Relaxed structures: Ta3Mo3Al2C4

The amount of Nb in Ta3Mo3Al2C4 was varied, by putting it in place of one Mo atom (site 3 of 3) in cells of 36 and 24 atoms. In each cell the atoms and the lattice relaxed.

Ta3Mo3Al2C4 (P3m1), relaxed in PBEsol (Quantum ESPRESSO):
{"group": "P3m1", "cell": {"a": 3.052, "c": 18.728}, "sites": [["Al", "1a", 0, 0, 0.2491], ["Al", "1a", 0, 0, 0.7546], ["C", "1b", "1/3", "2/3", 0.5671], ["C", "1b", "1/3", "2/3", 0.9309], ["C", "1c", "2/3", "1/3", 0.0713], ["C", "1c", "2/3", "1/3", 0.4266], ["Mo", "1b", "1/3", "2/3", 0.1331], ["Mo", "1b", "1/3", "2/3", 0.3654], ["Mo", "1c", "2/3", "1/3", 0.8687], ["Ta", "1a", 0, 0, 0.0012], ["Ta", "1a", 0, 0, 0.4973], ["Ta", "1c", "2/3", "1/3", 0.6349]]}

Nb substituting for Mo (site 3 of 3) in Ta3Mo3Al2C4 (P3m1), 11.1% Nb, relaxed in PBEsol (Quantum ESPRESSO):
{"group": "P31m", "cell": {"a": 5.291, "c": 18.771}, "sites": [["Al", "3c", 0, 0.3332, 0.2491], ["Al", "3c", 0, 0.3492, 0.7532], ["C", "1a", 0, 0, 0.0725], ["C", "1a", 0, 0, 0.4263], ["C", "2b", "1/3", "2/3", 0.0721], ["C", "2b", "1/3", "2/3", 0.4263], ["C", "3c", 0, 0.6674, 0.9324], ["C", "3c", 0, 0.668, 0.5664], ["Mo", "2b", "1/3", "2/3", 0.8695], ["Mo", "3c", 0, 0.6662, 0.1339], ["Mo", "3c", 0, 0.6665, 0.3652], ["Nb", "1a", 0, 0, 0.866], ["Ta", "1a", 0, 0, 0.6356], ["Ta", "2b", "1/3", "2/3", 0.6333], ["Ta", "3c", 0, 0.3326, 0.002], ["Ta", "3c", 0, 0.3331, 0.4968]]}

Nb substituting for Mo (site 3 of 3) in Ta3Mo3Al2C4 (P3m1), 16.7% Nb, relaxed in PBEsol (Quantum ESPRESSO):
24
Lattice="3.0561 0 0 -1.528 2.6467 0 0 0 37.6237" pbc="T T T"
Ta 0 0 0.006
C 1.528 0.882 1.317
Mo 0 1.764 2.473
Al 0 0 4.644
Mo 0 1.764 6.821
C 1.528 0.882 7.967
Ta 0 0 9.291
C 0 1.764 10.595
Ta 1.528 0.882 11.864
Al 0 0 14.099
Nb 1.528 0.882 16.334
C 0 1.764 17.612
Ta 0 0 18.91
C 1.528 0.882 20.234
Mo 0 1.764 21.381
Al 0 0 23.554
Mo 0 1.764 25.733
C 1.528 0.882 26.877
Ta 0 0 28.2
C 0 1.764 29.506
Ta 1.528 0.882 30.776
Al 0 0 33.016
Mo 1.528 0.882 35.149
C 0 1.764 36.313
